TaNbV4N6 (Amm2)

This crystal was derived from TaNb5N6 (P-62m; itself made from NbN by substitution) by replacing 80% of the Nb by V in an ordered pattern.

How was it computed?
The geometry is from r2SCAN (VASP, 520 eV cutoff) under symmetry constraints. Values from PBEsol (VASP) and the machine-learned potential PET-OMAD-S follow a separate relaxation.

Computing times, on virtual CPUs of a shared server
Method | k-points | One run
r2SCAN (VASP) | 8×8×6 | not given
r2SCAN (GPAW) | 8×8×6 | 18 min on 8 CPUs
PBEsol (VASP) | 8×8×6 | not given
r2SCAN+rVV10 (VASP) | 8×8×6 | not given
PET-OMAD-S | n/a | under 1 s on 1 CPU
One run is the wall time to compute the 12-atom cell from scratch, at fixed geometry with those k-points, plus any analysis of its bands, orbitals and charges, which differs between methods.

The density of states is a broadened average over interpolated bands, and can be 20% or more from the value at the Fermi level itself.

Where are the atoms?
The crystal is orthorhombic (Amm2). Its primitive cell in POSCAR format:
TaNbV4N6
1.0
4.9079 0.0109 0
-2.4445 4.2558 0
0 0 5.3241
N V Nb Ta
6 4 1 1
Direct
0.0066 0.6625 0.7498
0.0066 0.6625 0.2502
0.6625 0.0066 0.7498
0.6625 0.0066 0.2502
0.3314 0.3314 0.7498
0.3314 0.3314 0.2502
0.3341 0.9998 0
0.9998 0.3341 0
0.6665 0.3334 0.5
0.3334 0.6665 0.5
0.6653 0.6653 0
0 0 0.5

What does the calculation predict?
Formation energy (eV/atom): r2SCAN gives −1.272, PBEsol gives −1.282, PET-OMAD-S gives −1.280
Volume per atom (Å³): r2SCAN gives 9.28, PBEsol gives 9.09, PET-OMAD-S gives 9.07
Bulk modulus (GPa): PET-OMAD-S gives 314
Density of states within 0.4 eV of E_F (states/eV per atom): r2SCAN gives 0.28, PBEsol gives 0.35

It has no band gap in r2SCAN, and the states at the Fermi level are mainly V d.

What is known of its stability?
At 0 K, PET-OMAD-S finds no imaginary vibration at the zone centre. Its r2SCAN energy of mixing from TaNb5N6 and TaV5N6 in the P-62m structure is +10 meV/atom.